Relaxed structures: Al2NP

One point defect at a time was put into Al2NP: Al vacancy (4-fold site); P vacancy. The perfect cell has 52 atoms. Its lattice was held, and the atoms relaxed.

A neutral Al vacancy (4-fold site) in Al2NP (R3m), 52-atom cell, spin-polarized, relaxed in r2SCAN+D3(BJ) (VASP) (doubtful: the result may have an error that comes from the set-up or the analysis):
51
Lattice="-1.248 -6.8856 5.9705 7.6254 1.7214 4.8482 -4.2059 5.1642 6.3447" pbc="T T T"
Al 2.822 0.01 2.853
Al -0.238 -1.714 3.263
Al -0.215 1.702 3.284
N 1.841 1.72 3.523
N 1.791 -1.702 3.552
N -1.172 0.003 3.927
Al 2.049 -1.624 5.423
Al 2.164 1.675 5.383
Al -0.93 -3.445 5.798
Al -1 0.035 5.802
Al -0.883 3.416 5.764
P 4.355 1.117 6.115
P 4.216 -1.21 6.155
P 1.261 3.426 6.484
P 1.21 -3.387 6.554
P 1.117 0.076 6.584
P -1.765 -5.22 6.931
P -1.817 -1.724 6.939
P -1.887 1.779 6.939
Al 4.399 -1.723 8.506
Al 4.399 1.672 8.487
N 6.442 -1.743 8.778
Al 1.401 3.542 8.823
Al 1.47 -3.433 8.878
Al 1.432 0.052 8.904
N 3.496 -3.478 9.124
N 3.493 3.408 9.108
Al -1.501 -1.713 9.247
N 3.457 -0.015 9.181
Al -1.522 1.758 9.252
N 0.522 5.17 9.257
N 0.529 -1.676 9.509
N 0.504 1.814 9.499
Al -4.478 -0.024 9.63
N -2.396 -3.466 9.864
N -2.442 0.006 9.876
Al 3.763 -3.689 10.98
Al 3.688 -0.092 11.048
Al 3.623 3.445 10.996
Al 0.765 -1.621 11.384
Al 0.754 2.005 11.356
Al -2.206 0.002 11.75
P 2.881 -1.933 12.134
Al -5.186 -1.821 12.104
P 2.831 1.681 12.163
P 2.626 5.153 12.17
P -0.077 0.199 12.466
P -3.063 -1.758 12.858
Al 3.18 -1.769 14.454
Al 0.175 -0.105 14.789
N 2.243 -0.061 15.074

A neutral Al vacancy (4-fold site) in Al2NP (R3m), 52-atom cell, spin-polarized, relaxed in rev-vdW-DF2 (VASP) (doubtful):
51
Lattice="-1.2581 -6.9411 6.0189 7.6869 1.7353 4.8876 -4.2397 5.2058 6.3961" pbc="T T T"
Al 2.846 -0.002 2.88
Al -0.256 -1.713 3.279
Al -0.201 1.721 3.315
N 1.873 1.72 3.548
N 1.786 -1.721 3.571
N -1.176 0.022 3.965
Al 2.247 1.649 5.413
Al 2.031 -1.662 5.464
Al -0.943 -3.456 5.834
Al -0.857 3.432 5.813
Al -1.013 0.071 5.856
P 6.759 0.071 5.865
P 4.507 1.122 6.135
P 4.192 -1.342 6.225
P 1.319 3.414 6.53
P 1.203 -3.438 6.612
P 1.135 0.084 6.633
P -1.762 -5.245 6.99
P -1.816 -1.718 6.993
P -1.951 1.823 6.995
Al 4.45 1.697 8.543
Al 4.423 -1.755 8.57
N 6.49 -1.748 8.84
Al 1.409 3.559 8.894
Al 1.493 -3.468 8.953
Al 1.45 0.048 8.973
N 3.522 -3.512 9.214
N 3.491 -0.001 9.245
N 3.512 3.453 9.18
Al -1.505 -1.729 9.324
Al -1.544 1.764 9.324
N 0.526 5.198 9.336
N 0.543 -1.698 9.585
N 0.499 1.811 9.572
Al -4.519 -0.018 9.706
N -2.399 -3.491 9.947
N -2.463 0.003 9.953
Al 3.794 -3.684 11.094
Al 3.733 -0.053 11.127
Al 3.589 3.521 11.087
Al 0.782 -1.652 11.477
Al 0.734 1.974 11.455
Al -2.227 -0.006 11.844
P 2.922 -1.9 12.237
Al -5.21 -1.826 12.209
P 2.845 1.717 12.258
P -0.086 0.154 12.58
P -3.071 -1.789 12.964
Al 3.21 -1.77 14.578
Al 0.173 -0.108 14.928
N 2.264 -0.052 15.203

A neutral P vacancy in Al2NP (R3m), 52-atom cell, relaxed in r2SCAN+D3(BJ) (VASP):
{"group": "R3", "cell": {"a": 12.413, "c": 17.3}, "sites": [["Al", "3a", 0, 0, 0.0398], ["Al", "3a", 0, 0, 0.5088], ["Al", "9b", 0.0265, 0.4316, 0.1758], ["Al", "9b", 0.0273, 0.4391, 0.7036], ["Al", "9b", 0.0407, 0.8942, 0.841], ["Al", "9b", 0.053, 0.8726, 0.3702], ["Al", "9b", 0.0924, 0.735, 0.1759], ["Al", "9b", 0.1028, 0.7462, 0.7032], ["Al", "9b", 0.1796, 0.0507, 0.7014], ["Al", "9b", 0.1853, 0.0575, 0.1777], ["N", "3a", 0, 0, 0.3997], ["N", "9b", 0.0263, 0.4335, 0.0662], ["N", "9b", 0.0508, 0.8734, 0.7313], ["N", "9b", 0.0988, 0.7401, 0.0667], ["N", "9b", 0.18, 0.0517, 0.0681], ["P", "9b", 0.0388, 0.4502, 0.5681], ["P", "9b", 0.0564, 0.8749, 0.2355], ["P", "9b", 0.1157, 0.7431, 0.5675], ["P", "9b", 0.1824, 0.0577, 0.567]]}

A neutral P vacancy in Al2NP (R3m), 52-atom cell, relaxed in rev-vdW-DF2 (VASP):
{"group": "R3", "cell": {"a": 12.513, "c": 17.441}, "sites": [["Al", "3a", 0, 0, 0.0404], ["Al", "3a", 0, 0, 0.5088], ["Al", "9b", 0.0267, 0.4315, 0.1759], ["Al", "9b", 0.0273, 0.4391, 0.7037], ["Al", "9b", 0.0404, 0.8943, 0.8411], ["Al", "9b", 0.053, 0.8726, 0.3702], ["Al", "9b", 0.092, 0.7348, 0.1759], ["Al", "9b", 0.1026, 0.7463, 0.7033], ["Al", "9b", 0.1796, 0.0506, 0.7013], ["Al", "9b", 0.1855, 0.0579, 0.1777], ["N", "3a", 0, 0, 0.3996], ["N", "9b", 0.0262, 0.4334, 0.0662], ["N", "9b", 0.0506, 0.8735, 0.7313], ["N", "9b", 0.0987, 0.74, 0.0666], ["N", "9b", 0.1802, 0.0519, 0.0681], ["P", "9b", 0.039, 0.4505, 0.5682], ["P", "9b", 0.0567, 0.8751, 0.2355], ["P", "9b", 0.1159, 0.7433, 0.5675], ["P", "9b", 0.1825, 0.058, 0.5669]]}
